Mg2Cu3Ag (R-3m)

Mg2Cu3Ag was derived from MgCu2 (Fd-3m) by replacing 25% of the Cu by Ag in an ordered pattern.

How was it computed?
We optimised the atoms and lattice with plane-wave LDA in VASP, keeping the symmetry. For comparison we relaxed it with the machine-learned potential PET-OMat-S.

Computing times, on virtual CPUs of a shared server
Method | k-points | Work | Runs | Total CPU time
LDA (VASP) | 10×10×10 | 5 cells of 6 atoms, relaxed | 36 | 92 min
PET-OMat-S | n/a | 5 cells of 6 atoms, relaxed, some with phonons and elastic constants | 83 | 0.5 min
This crystal was computed as one of a series. A total includes any relaxation, mostly from another method's geometry, and further runs for band edges, spin states, other properties or references, whose cells and meshes can differ.

The density of states is a broadened average over interpolated bands, and can be 20% or more from the value at the Fermi level itself.

Where are the atoms?
{"space_group": "R-3m (No. 166, hexagonal axes)", "abc_angstrom": [4.877, 4.877, 12.716], "angles": [90, 90, 120], "sites": [["Mg", "6c", 0, 0, 0.1202], ["Ag", "3b", 0, 0, 0.5], ["Cu", "9e", 0, 0.5, 0]]}

What is known of its stability?
At 0 K, PET-OMat-S finds no imaginary vibration in a supercell of 48 atoms.

What does the calculation predict?
Method | Formation energy (eV/atom) | Volume per atom (Å³) | Bulk modulus (GPa) | Density of states within 0.4 eV of E_F (states/eV per atom)
LDA | −0.118 | 14.55 | n/a | 0.39
PET-OMat-S | −0.107 | 15.67 | 84 | n/a

It has no band gap in LDA, and the states at the Fermi level are mainly Cu d and Cu p.